Relaxed structures: CdZnSe2

In CdZnSe2, one Zn atom in 8 was replaced by B, Mg or Al. All runs used one cell of 32 atoms, in which the atoms and the lattice relaxed.

B substituting for Zn in CdZnSe2 (P-4m2), 1 in 8, relaxed in PBEsol (VASP):
{"group": "I-42m", "cell": {"a": 11.582, "c": 11.865}, "sites": [["B", "2a", 0, 0, 0], ["Cd", "16j", 0.0017, 0.2449, 0.248], ["Se", "8i", 0.1074, 0.1074, 0.9004], ["Se", "8i", 0.1288, 0.1288, 0.3902], ["Se", "16j", 0.1242, 0.3741, 0.616], ["Zn", "2b", 0, 0, 0.5], ["Zn", "4c", 0, 0.5, 0], ["Zn", "8i", 0.2439, 0.2439, 0.0045]]}

Mg substituting for Zn in CdZnSe2 (P-4m2), 1 in 8, relaxed in PBEsol (VASP):
{"group": "I-42m", "cell": {"a": 11.728, "c": 11.851}, "sites": [["Cd", "16j", 0, 0.2518, 0.2509], ["Mg", "2a", 0, 0, 0], ["Se", "8i", 0.1237, 0.1237, 0.3857], ["Se", "8i", 0.1304, 0.1304, 0.8828], ["Se", "16j", 0.1247, 0.3748, 0.1124], ["Zn", "2b", 0, 0, 0.5], ["Zn", "4c", 0, 0.5, 0], ["Zn", "8i", 0.2474, 0.2474, 0.4994]]}

Al substituting for Zn in CdZnSe2 (P-4m2), 1 in 8, relaxed in PBEsol (VASP):
{"group": "I-42m", "cell": {"a": 11.72, "c": 11.919}, "sites": [["Al", "2a", 0, 0, 0], ["Cd", "16j", 0.0025, 0.2507, 0.2516], ["Se", "8i", 0.123, 0.123, 0.8878], ["Se", "8i", 0.1256, 0.1256, 0.388], ["Se", "16j", 0.1248, 0.3752, 0.1137], ["Zn", "2b", 0, 0, 0.5], ["Zn", "4c", 0, 0.5, 0], ["Zn", "8i", 0.2493, 0.2493, 0.5036]]}
